Computed properties of Ti3V2N5 (R-3m)

The starting structure is that of TiN (Fm-3m), with 2/5 of the Ti replaced by V in one ordered arrangement.

Method
VASP relaxed the cell in r2SCAN, with PBE PAW potentials (N, Ti_sv, V_sv), a 520 eV cutoff, Gaussian smearing of 0.1 eV. A copy was also relaxed with PBEsol (VASP) and the machine-learned potential PET-OMAD-S.

Computing times, on virtual CPUs of a shared AMD EPYC server
Method | k-points | One run
r2SCAN (VASP) | 11×11×11 | 3.7 min on 8 CPUs
PBEsol (VASP) | 11×11×11 | 2 min on 6 CPUs
PET-OMAD-S | n/a | under 1 s on 1 CPU
One run is the wall time to compute the 10-atom cell from scratch, at fixed geometry with those k-points, plus any analysis of its bands, orbitals and charges, which differs between methods.

A machine-learned potential finds that this structure, once disturbed, distorts and gains at least 6 meV per atom. The density of states is a broadened average over interpolated bands, and can be 20% or more from the value at the Fermi level itself. The k-mesh alone can make changes of about 3% in the density of states, so its trend here is hardly resolved.

Structure
Trigonal, R-3m (No. 166, hexagonal axes), with a = 2.965 Å, c = 36.130 Å
N 6c (0, 0, 0.0990), 3b (0, 0, 1/2), 6c (0, 0, 0.3000)
Ti 6c (0, 0, 0.2013), 3a (0, 0, 0)
V 6c (0, 0, 0.3998)

Properties
Method | Formation energy (eV/atom) | Volume per atom (Å³) | Bulk modulus (GPa) | Density of states at E_F (states/eV per atom)
r2SCAN | −1.664 | 9.17 | n/a | 0.49
PBEsol | −1.655 | 8.95 | n/a | 0.50
PET-OMAD-S | −1.649 | 8.94 | 273 | n/a

It has no band gap in r2SCAN, and the states at the Fermi level are mainly V d and Ti d. With 15×15×15 k-points in place of 11×11×11, r2SCAN gives a density of states at E_F of 0.53 states/eV per atom.

Stability
At 0 K, PET-OMAD-S finds it unstable, with imaginary vibration in a supercell of 40 atoms (down to 266i cm⁻¹).